Tetragonal Mg4Al from first principles

Mg4Al was built from Zn4Al (C2/m) by replacing Zn by Mg.

The DFT code relaxed the cell in PBEsol, with the DFT code's soft PAW datasets, plane waves to 420 eV, Gaussian smearing of 0.1 eV. A copy was also relaxed with the machine-learned potential PET-MAD-S 1.6.

Computing times, on virtual CPUs of a shared Intel Xeon server
Method | k-points | One run
PBEsol | 11×11×8 | 69 s on 1 CPU
r2SCAN | 11×11×8 | 91 s on 1 CPU
HSE06 | 9×9×7 | 66 s on 6 CPUs
PET-MAD-S 1.6 | n/a | under 1 s on 1 CPU
One run is the wall time to compute the 5-atom cell from scratch, at fixed geometry with those k-points, plus any analysis of its bands, orbitals and charges, which differs between methods.

PBEsol: This metal's shear constants change too much with the k-mesh or smearing to give. The plasma energy is the unscreened one, from the bands' slopes on the Fermi surface, which was sampled on a fine grid of its own, and not on the k-mesh. It is not the plasmon's energy, which is shifted by transitions between bands. Among metals that have been measured, Drude fits to optical data mostly come within 10% of such values for simple and noble metals. They are up to about 40% lower for transition metals and their compounds, and lower still for strongly correlated ones. The mean over directions is a root mean square. The resistivity is only the part that phonons cause in a perfect, ordered crystal, by the Boltzmann equation with harmonic phonons and no thermal expansion. In tests, half of 74 compounds measured 1.1 to 2 times r2SCAN's value, or 1.2 to 2.1 times PBEsol's, in part from their defects. A quarter measured more, carbides often several times as much, and a few about a third less than was computed. The mean over directions is the inverse of the mean conductivity, and is near a polycrystal's value.

The crystal is tetragonal (I4/m). Its primitive cell in POSCAR format:
Mg4Al
1.0
4.8917 -2.194 -0.2928
4.8917 2.194 -0.2928
-4.5989 0 5.1845
Al Mg
1 4
Direct
0 0 0
0.2034 0.2034 0.8066
0.7966 0.7966 0.1934
0.3968 0.3968 0.6002
0.6032 0.6032 0.3998

Property | PBEsol | PET-MAD-S 1.6
Formation energy (eV/atom) | 0.018 | 0.013
Volume per atom (Å³) | 21.07 | 21.09
Resistivity from phonons at 300 K (mean over directions), in μΩ cm | 5.74 | n/a
Drude plasma energy (mean over directions), in eV | 7.77 | n/a

It has no band gap in PBEsol, and the states at the Fermi level are mainly Mg p, Mg s and Al p. It has none in HSE06 either.

At 0 K, PBEsol finds no imaginary vibration in a supercell of 320 atoms.